Crystal record: TmEu2ReC7 (Cmcm)

The starting structure is that of Tm3ReB7 (Cmcm), with the Tm on one of its sites replaced by Eu, and B replaced by C.

VASP relaxed the atoms and the lattice in PBE+U, with PBE PAW potentials (C, Eu, Tm_3, Re), a 520 eV cutoff, Gaussian smearing of 0.1 eV, U = 6 eV on Eu f and 7×7×3 k-points along the computed cell's own vectors. The spins are collinear and spin–orbit coupling is left out, so no moment has an orbital part. An atom's moment is the part within a sphere round it, so the atoms' moments needn't add up to the cell's. In a test, a search of spin orders like the one below ended with antiparallel spins for three in four known antiferromagnets, and with parallel ones for seven in eight ferromagnets.

Computing times, on virtual CPUs of a shared Intel Xeon server
Method | k-points | Work | Runs | Total CPU time
PBE+U (VASP) | 7×7×3 | 1 cell of 22 atoms, relaxed | 9 | 69 h
A total includes any relaxation, mostly from another method's geometry, and further runs for band edges, spin states, other properties or references, whose cells and meshes can differ.

A machine-learned potential finds that the relaxed structure, once disturbed, distorts and gains about 200 meV per atom or more. The atoms moved far, or the cell changed much in shape, as it relaxed. So its bonds may not be those of the starting structure. The 4f electrons of Tm are frozen in the core, as in Tm³⁺, so no computed moment includes theirs. By Hund's rules the free ion has 7 μB, from spin and orbit together, and a crystal's field can lower that. The PBE+U formation energy is against the pure elements, each relaxed by the same method, and has no fitted corrections. In a test on known compounds, such values lay typically 0.05 eV per atom from measured enthalpies, and over 0.18 in one case of ten.

Net spin moment of the 22-atom cell, without the 4f electrons of Tm: PBE+U gives 28.00 μB
Formation energy: PBE+U gives 0.606 eV/atom
Volume: PBE+U gives 12.49 Å³ per atom

In PBE+U the state given has parallel spins, and no gap or one of under 0.1 eV. Its spins started with sizes of 7 μB on Eu. The crystal was first relaxed from a start with parallel spins, and two other patterns of signs were then tried at that geometry. The first state is the one given. The nearest other had antiparallel spins that cancel, and lay 7 meV per atom of Eu above it. So small a difference leaves the true order open. The relaxation kept the symmetry of the atoms and their starting spins. Any distortions of under 0.02 Å were then averaged out.

As the formation energy is positive, the crystal is unstable against its elements in this method.

The crystal is orthorhombic (Cmcm). Its 22-atom cell in JSON:
{"lattice_angstrom": [[-3.7884, 0.0, 0.0], [-1.8942, 8.9474, 0.0], [0.0, 0.0, -8.1084]], "species": ["C", "C", "C", "C", "C", "C", "C", "C", "C", "C", "C", "C", "C", "C", "Eu", "Eu", "Eu", "Eu", "Tm", "Tm", "Re", "Re"], "fractional": [[0.4688, 0.0624, 0.25], [0.5312, 0.9376, 0.75], [0.6773, 0.6454, 0.4307], [0.3227, 0.3546, 0.9307], [0.3227, 0.3546, 0.5693], [0.6773, 0.6454, 0.0693], [0.6056, 0.7887, 0.1515], [0.3944, 0.2113, 0.6515], [0.3944, 0.2113, 0.8485], [0.6056, 0.7887, 0.3485], [0.518, 0.9639, 0.0935], [0.482, 0.0361, 0.5935], [0.482, 0.0361, 0.9065], [0.518, 0.9639, 0.4065], [0.8874, 0.2251, 0.4283], [0.1126, 0.7749, 0.9283], [0.1126, 0.7749, 0.5717], [0.8874, 0.2251, 0.0717], [0.2249, 0.5501, 0.25], [0.7751, 0.4499, 0.75], [0.0376, 0.9247, 0.25], [0.9624, 0.0753, 0.75]]}

Spin moments in μB, without the 4f electrons of Tm, in the same order of atoms:
PBE+U: −0.02 −0.02 −0.04 −0.04 −0.04 −0.04 0.00 0.00 0.00 0.00 −0.01 −0.01 −0.01 −0.01 6.70 6.70 6.70 6.70 0.08 0.08 −0.08 −0.08